Computed properties of Co4Cu (R-3m)

The starting structure is that of Co (Fm-3m), with 1/5 of the Co replaced by Cu in one ordered arrangement.

We optimised the atoms and lattice with plane-wave PBEsol, keeping the symmetry. For comparison we relaxed it with the machine-learned potential SevenNet-0 and r2SCAN.

Computing times, on virtual CPUs of a shared AMD EPYC server
Method | k-points | One run
PBEsol | 16×16×16 | 74 s on 2 CPUs
r2SCAN | 16×16×16 | 68 s on 2 CPUs
SevenNet-0 | n/a | under 1 s on 1 CPU
PBEsol+DMFT (w2dynamics) | 16×16×16 | not given
One run is the wall time to compute the 5-atom cell from scratch, at fixed geometry with those k-points, plus any analysis of its bands, orbitals and charges, which differs between methods. DMFT's k-points and times are for primitive cells, which can have fewer atoms, and one run covers its bands and all the iterations of its loop.

The density of states is a broadened average over interpolated bands, and can be 20% or more from the value at the Fermi level itself. The spins were started parallel, and another order may lie lower.

Formation energy (eV/atom): PBEsol gives 0.056, SevenNet-0 gives 0.031, r2SCAN gives 0.033
Spin moment per atom (μB): PBEsol gives 1.27, r2SCAN gives 1.44
Volume per atom (Å³): PBEsol gives 10.59, SevenNet-0 gives 11.06, r2SCAN gives 10.92
Bulk modulus (GPa): PBEsol gives 223, SevenNet-0 gives 218, r2SCAN gives 201
Density of states at E_F (states/eV per atom): PBEsol gives 0.91, r2SCAN gives 0.67

It has no band gap in PBEsol, and the states at the Fermi level are mainly Co d. Dynamical mean-field theory (PBEsol+DMFT in w2dynamics; U = 7.3 eV and J = 0.88 eV on Co d) describes the paramagnet at 600 K. Such results depend on U and J. The paramagnet is a Fermi liquid. It has a mass enhancement of 2.1 and unscreened d moments of up to 0.7 μB.

A sample of this composition has been made, with a cell that fits Fm-3m (Bachmaier and Motz, 2014).

At 0 K, PBEsol finds no imaginary vibration at the zone centre. In PBEsol it is unstable against its elements.

The crystal is trigonal (R-3m). Its primitive cell in JSON:
{"lattice_angstrom": [[-2.458, 0.0, 0.0], [1.229, -2.1287, 0.0], [1.229, 0.7096, 10.1168]], "species": ["Co", "Co", "Co", "Co", "Cu"], "fractional": [[0.8046, 0.9023, 0.7068], [0.1954, 0.0977, 0.2932], [0.4002, 0.7001, 0.1004], [0.5998, 0.2999, 0.8996], [0.0, 0.5, 0.5]]}